Relaxed structures: YNbO4

In YNbO4, a fraction x of the Y atoms was replaced by Sc. Every composition used one cell of 12 atoms with 2 of these sites, and the atoms and the lattice relaxed.

YScNb2O8 (I-4), relaxed in PBEsol (VASP):
{"group": "I-4", "cell": {"a": 5.078, "c": 10.636}, "sites": [["Nb", "2b", 0, 0, 0.5], ["Nb", "2d", 0, 0.5, 0.75], ["O", "8g", 0.1827, 0.2526, 0.405], ["O", "8g", 0.1959, 0.7519, 0.8396], ["Sc", "2c", 0, 0.5, 0.25], ["Y", "2a", 0, 0, 0]]}

ScNbO4 (I41/a), relaxed in r2SCAN (VASP):
{"group": "I4_1/a", "origin": 2, "cell": {"a": 5.006, "c": 10.51}, "sites": [["Nb", "4a", 0, 0.25, 0.125], ["O", "16f", 0.199, 0.0053, 0.7834], ["Sc", "4b", 0, 0.25, 0.625]]}
